Relaxed structures: Y3InN4

The Y and In atoms of Y3InN4 were arranged in different patterns on the sites that they share. All patterns used one cell of 16 atoms with 8 of these sites, and the atoms and the lattice relaxed.

Y3InN4 (C2/m), C2/m order with 42% unlike pairs, relaxed in r2SCAN (VASP):
{"group": "C2/m", "cell": {"a": 11.287, "b": 3.435, "c": 5.937, "beta": 99.44}, "sites": [["In", "2c", 0, 0, 0.5], ["N", "4i", 0.1248, 0.5, 0.3763], ["N", "4i", 0.1269, 0, 0.8807], ["Y", "2b", 0, 0.5, 0], ["Y", "4i", 0.2487, 0.5, 0.7472]]}

Y3InN4 (C2/m), C2/m order with 42% unlike pairs, relaxed in PBE (VASP):
{"group": "C2/m", "cell": {"a": 11.327, "b": 3.449, "c": 5.959, "beta": 99.38}, "sites": [["In", "2c", 0, 0, 0.5], ["N", "4i", 0.1259, 0.5, 0.3753], ["N", "4i", 0.1273, 0, 0.8828], ["Y", "2b", 0, 0.5, 0], ["Y", "4i", 0.2487, 0.5, 0.7475]]}

Y3InN4 (C2/m), C2/m order with 46% unlike pairs, relaxed in r2SCAN (VASP):
{"group": "C2/m", "cell": {"a": 11.895, "b": 6.831, "c": 5.945, "beta": 109.51}, "sites": [["In", "4i", 0.1242, 0.5, 0.7427], ["N", "2a", 0, 0, 0], ["N", "2b", 0, 0.5, 0], ["N", "4e", 0.25, 0.25, 0], ["N", "4h", 0, 0.252, 0.5], ["N", "4i", 0.2481, 0, 0.5046], ["Y", "4i", 0.1269, 0, 0.7536], ["Y", "8j", 0.1245, 0.253, 0.2491]]}

Y3InN4 (C2/m), C2/m order with 46% unlike pairs, relaxed in PBE (VASP):
{"group": "C2/m", "cell": {"a": 11.945, "b": 6.853, "c": 5.97, "beta": 109.55}, "sites": [["In", "4i", 0.1242, 0.5, 0.7426], ["N", "2a", 0, 0, 0], ["N", "2b", 0, 0.5, 0], ["N", "4e", 0.25, 0.25, 0], ["N", "4h", 0, 0.25, 0.5], ["N", "4i", 0.2475, 0, 0.5067], ["Y", "4i", 0.127, 0, 0.7538], ["Y", "8j", 0.1245, 0.2529, 0.2491]]}

Y3InN4 (C2/c), relaxed in r2SCAN (VASP):
{"group": "C2/c", "cell": {"a": 11.796, "b": 6.864, "c": 5.94, "beta": 109.21}, "sites": [["In", "4e", 0, 0.1265, 0.75], ["N", "8f", 0.1245, 0.1244, 0.5011], ["N", "8f", 0.1274, 0.3798, 0.0043], ["Y", "4e", 0, 0.3711, 0.25], ["Y", "8f", 0.2481, 0.1238, 0.2471]]}

Y3InN4 (C2/c), relaxed in PBE (VASP):
{"group": "C2/c", "cell": {"a": 11.835, "b": 6.892, "c": 5.963, "beta": 109.16}, "sites": [["In", "4e", 0, 0.1269, 0.75], ["N", "8f", 0.1253, 0.1255, 0.5007], ["N", "8f", 0.128, 0.3815, 0.0059], ["Y", "4e", 0, 0.3711, 0.25], ["Y", "8f", 0.2481, 0.1235, 0.247]]}

Y3InN4 (Cmmm), relaxed in r2SCAN (VASP):
{"group": "Cmmm", "cell": {"a": 6.788, "b": 9.747, "c": 3.434}, "sites": [["In", "2c", 0, 0.5, 0.5], ["N", "4g", 0.2481, 0.5, 0], ["N", "4j", 0, 0.2447, 0.5], ["Y", "2d", 0, 0, 0.5], ["Y", "4e", 0.25, 0.25, 0]]}

Y3InN4 (Cmmm), relaxed in PBE (VASP):
{"group": "Cmmm", "cell": {"a": 6.806, "b": 9.799, "c": 3.446}, "sites": [["In", "2c", 0, 0.5, 0.5], ["N", "4g", 0.2495, 0.5, 0], ["N", "4j", 0, 0.2434, 0.5], ["Y", "2d", 0, 0, 0.5], ["Y", "4e", 0.25, 0.25, 0]]}
